Relaxed structures: InGaAl2N4

The amount of Ge in InGaAl2N4 was varied, by putting it in place of one Al atom (site 2 of 2) in cells of 32 and 16 atoms. In each cell the atoms and the lattice relaxed.

Ge substituting for Al (site 2 of 2) in InGaAl2N4 (Pm), 12.5% Ge, relaxed in PBEsol (Quantum ESPRESSO):
32
Lattice="-5.2594 0 -5.6144 5.2956 0 -5.6478 5.2775 -6.4507 -0.0167" pbc="T T T"
N 0.749 -1.612 -10.357
Ga 5.297 -6.444 -9.469
N 3.325 -3.224 -9.546
N 5.763 -6.44 -7.493
N 0.469 -3.219 -7.482
In 2.629 -3.216 -7.535
N 5.763 -3.236 -7.493
In -2.649 -0.009 -7.518
In 2.672 -0.003 -7.517
Al -0.004 -4.838 -6.539
Ge 5.277 -4.838 -6.547
Al -0.011 -1.621 -6.516
Al 5.266 -1.605 -6.532
N 3.416 -4.838 -6.412
N -1.874 -1.598 -6.391
N 3.404 -1.627 -6.408
N 6.005 -4.838 -4.752
N 0.739 -4.838 -4.741
Al 2.664 -4.838 -4.69
Al 7.963 -4.838 -4.723
Al -2.615 -1.61 -4.691
N 0.731 -1.613 -4.726
Al 2.663 -1.615 -4.708
N 3.303 -6.45 -3.914
N 3.303 -3.227 -3.914
N 3.307 -0.001 -3.915
Ga 0.002 -3.232 -3.821
Ga 5.271 -3.202 -3.801
Ga -0.007 -0.023 -3.784
In 2.654 -3.222 -1.886
N 0.451 -0.006 -1.851
N 3.391 -4.838 -0.777

Ge substituting for Al (site 2 of 2) in InGaAl2N4 (Pm), 25% Ge, relaxed in PBEsol (Quantum ESPRESSO):
16
Lattice="-5.2985 3.2344 0.0184 5.2985 3.2344 -0.0184 0.0199 -3.2344 -5.6604" pbc="T T T"
N 0.735 -1.617 -4.759
Al -2.624 1.617 -4.699
N 0.746 1.617 -4.743
Al 2.697 1.617 -4.729
N -1.97 0.004 -3.923
N 3.329 -0.004 -3.942
Ga -0.002 -0.007 -3.82
Ga -0.002 3.241 -3.82
N 0.455 0.004 -1.86
In -2.661 3.241 -1.897
N 0.455 3.231 -1.86
In 2.637 3.228 -1.915
Al -0.04 1.617 -0.894
Ge -0.014 4.852 -0.896
N -1.909 1.617 -0.774
N -1.886 4.852 -0.751
